Relaxed structures: Sr2RuNbO6

Biaxial strain was applied to Sr2RuNbO6 in the (110) plane. Positive strain is tensile. Indices refer to the conventional cell of the ordered crystal (P4/mmm). The atoms and the rest of the lattice relaxed, so that the only stress is the imposed one.

Sr2RuNbO6 (P4/mmm), -1.6% biaxial strain in the (110) plane, spin-polarized, relaxed in PBE (VASP):
{"group": "Cmmm", "cell": {"a": 5.612, "b": 5.778, "c": 7.846}, "sites": [["Nb", "2a", 0, 0, 0], ["O", "4e", 0.25, 0.25, 0], ["O", "4f", 0.25, 0.25, 0.5], ["O", "4k", 0, 0, 0.246], ["Ru", "2d", 0, 0, 0.5], ["Sr", "4l", 0, 0.5, 0.2713]]}

Sr2RuNbO6 (P4/mmm), -0.8% biaxial strain in the (110) plane, spin-polarized, relaxed in PBE (VASP):
{"group": "Cmmm", "cell": {"a": 5.658, "b": 5.74, "c": 7.91}, "sites": [["Nb", "2a", 0, 0, 0], ["O", "4e", 0.25, 0.25, 0], ["O", "4f", 0.25, 0.25, 0.5], ["O", "4k", 0, 0, 0.2457], ["Ru", "2d", 0, 0, 0.5], ["Sr", "4l", 0, 0.5, 0.2721]]}

Sr2RuNbO6 (P4/mmm), +0.8% biaxial strain in the (110) plane, spin-polarized, relaxed in PBE (VASP):
{"group": "Cmmm", "cell": {"a": 5.667, "b": 5.749, "c": 8.037}, "sites": [["Nb", "2a", 0, 0, 0], ["O", "4e", 0.25, 0.25, 0], ["O", "4f", 0.25, 0.25, 0.5], ["O", "4k", 0, 0, 0.2449], ["Ru", "2d", 0, 0, 0.5], ["Sr", "4l", 0, 0.5, 0.2737]]}

Sr2RuNbO6 (P4/mmm), +1.6% biaxial strain in the (110) plane, spin-polarized, relaxed in PBE (VASP):
{"group": "Cmmm", "cell": {"a": 5.631, "b": 5.795, "c": 8.101}, "sites": [["Nb", "2a", 0, 0, 0], ["O", "4e", 0.25, 0.25, 0], ["O", "4f", 0.25, 0.25, 0.5], ["O", "4k", 0, 0, 0.2444], ["Ru", "2d", 0, 0, 0.5], ["Sr", "4l", 0, 0.5, 0.2745]]}

Sr2RuNbO6 (P4/mmm), +1.6% biaxial strain in the (110) plane, other dimensions held, spin-polarized, relaxed in PBE (VASP):
{"group": "Cmmm", "cell": {"a": 5.703, "b": 5.795, "c": 8.101}, "sites": [["Nb", "2a", 0, 0, 0], ["O", "4e", 0.25, 0.25, 0], ["O", "4f", 0.25, 0.25, 0.5], ["O", "4k", 0, 0, 0.2442], ["Ru", "2d", 0, 0, 0.5], ["Sr", "4l", 0, 0.5, 0.2745]]}
